Relaxed structures: Al6PAs3Sb2

In Al6PAs3Sb2, one As atom in 6 (site 3 of 3) was replaced by S, Ge or Sn. All runs used one cell of 24 atoms, in which the atoms and the lattice relaxed.

Al6PAs3Sb2 (P1), relaxed in PBE (VASP):
24
Lattice="-2.393 -4.1424 6.766 2.3934 -4.1424 -6.7658 10.7828 -2.0717 0.0048" pbc="T T T"
Al 13.128 -6.214 -6.726
As 4.707 -4.142 -5.937
Al 4.662 -4.142 -3.419
Al 8.529 -6.214 -3.336
As 3.513 -6.213 -2.575
As 10.855 -6.215 -2.506
Sb 7.177 -4.143 -2.519
Al 3.449 -6.213 -0.058
Al 3.448 -2.071 -0.058
Al 10.735 -6.214 0.04
Al 7.403 -8.286 0.087
Al 7.403 -4.143 0.087
Sb 5.988 -6.214 0.829
As 2.313 -4.142 0.829
Sb 5.988 -2.072 0.829
P 9.666 -8.286 0.878
P 9.666 -4.143 0.878
Al 9.575 -8.286 3.33
Al 2.268 -4.142 3.347
Al 9.575 -4.143 3.33
Al 6.135 -6.214 3.43
As 1.12 -6.213 4.191
Sb 4.784 -4.143 4.247
As 8.462 -6.215 4.26

S substituting for As (site 3 of 3) in Al6PAs3Sb2 (P1), 1 in 6, spin-polarized, relaxed in PBE (VASP):
24
Lattice="-2.3969 -4.1624 6.7684 2.3924 -4.1503 -6.7626 10.6848 -2.0722 -0.0304" pbc="T T T"
Al 13 -6.231 -6.755
Al 8.432 -6.209 -3.37
Al 4.588 -4.166 -3.433
As 3.476 -6.228 -2.565
As 10.782 -6.217 -2.54
Sb 7.093 -4.126 -2.541
Al 3.412 -6.233 -0.056
Al 3.39 -2.081 -0.057
Al 10.605 -6.226 0.008
Al 7.354 -8.308 0.082
Al 7.333 -4.156 0.061
As 2.278 -8.304 0.821
Sb 5.94 -6.235 0.811
As 2.282 -4.162 0.824
P 9.579 -4.152 0.844
Sb 5.925 -2.071 0.782
P 9.612 -8.311 0.874
Al 9.498 -8.319 3.299
Al 9.464 -4.152 3.274
Al 2.226 -4.137 3.344
Al 6.098 -6.249 3.407
S 1.09 -6.233 4.177
As 8.422 -6.246 4.239
Sb 4.747 -4.172 4.233

Ge substituting for As (site 3 of 3) in Al6PAs3Sb2 (P1), 1 in 6, relaxed in PBE (VASP):
24
Lattice="-2.3691 -4.1268 6.7211 2.3733 -4.1269 -6.7196 10.8773 -2.0689 0.0734" pbc="T T T"
Al 13.225 -6.188 -6.607
As 4.712 -4.138 -5.873
Al 4.63 -4.094 -3.368
Al 8.669 -6.204 -3.23
As 3.538 -6.191 -2.55
Sb 7.192 -4.151 -2.482
As 10.962 -6.196 -2.415
Al 3.443 -2.064 -0.089
Al 3.436 -6.191 -0.048
Al 7.511 -8.263 0.136
Al 10.857 -6.205 0.118
Al 7.518 -4.126 0.153
Sb 6.015 -6.194 0.848
As 2.341 -4.117 0.846
P 9.751 -8.259 0.925
P 9.772 -4.133 0.942
Sb 6.006 -2.069 0.864
Al -1.136 -6.185 3.314
Al 2.247 -4.158 3.346
Al -1.172 -2.068 3.322
Al 6.244 -6.184 3.482
Ge 1.155 -6.191 4.176
Sb 4.795 -4.112 4.228
As 8.556 -6.196 4.293

Sn substituting for As (site 3 of 3) in Al6PAs3Sb2 (P1), 1 in 6, relaxed in PBE (VASP):
24
Lattice="-2.3816 -4.1477 6.7975 2.406 -4.1674 -6.8009 10.9197 -2.1106 0.0491" pbc="T T T"
Al 13.276 -6.274 -6.718
As 4.742 -4.177 -5.954
Al 4.778 -4.245 -3.449
Al 8.739 -6.284 -3.279
As 3.554 -6.248 -2.576
Sn 3.549 -2.108 -2.572
As 11.028 -6.282 -2.459
Sb 7.297 -4.226 -2.511
Al 3.502 -6.248 -0.044
Al 7.512 -8.337 0.086
Al 10.89 -6.267 0.089
Al 7.527 -4.183 0.128
Al 3.504 -2.082 0.052
As 2.348 -4.167 0.837
P 9.767 -8.341 0.871
Sb 6.066 -6.262 0.855
P 9.799 -4.188 0.926
Sb 6.076 -2.108 0.903
Al 9.652 -8.309 3.333
Al 2.334 -4.073 3.328
Al 9.729 -4.185 3.393
Al 6.228 -6.229 3.484
As 8.547 -6.237 4.314
Sb 4.824 -4.147 4.261
